Relaxed structures: MoVS4

Biaxial strain was applied to MoVS4 in the (0001) plane. Positive strain is tensile. The atoms and the rest of the lattice relaxed, so that the only stress is the imposed one.

MoVS4 (P-6m2), -0.5% biaxial strain in the (0001) plane, spin-polarized, relaxed in PBE+D3(BJ) (GPAW):
{"group": "P-6m2", "cell": {"a": 3.129, "c": 11.83}, "sites": [["Mo", "1d", "1/3", "2/3", 0.5], ["S", "2h", "1/3", "2/3", 0.1259], ["S", "2i", "2/3", "1/3", 0.3673], ["V", "1e", "2/3", "1/3", 0]]}

MoVS4 (P-6m2), +1% biaxial strain in the (0001) plane, other dimensions held, spin-polarized, relaxed in PBE+D3(BJ) (GPAW):
{"group": "P-6m2", "cell": {"a": 3.176, "c": 11.81}, "sites": [["Mo", "1d", "1/3", "2/3", 0.5], ["S", "2h", "1/3", "2/3", 0.1251], ["S", "2i", "2/3", "1/3", 0.3683], ["V", "1e", "2/3", "1/3", 0]]}
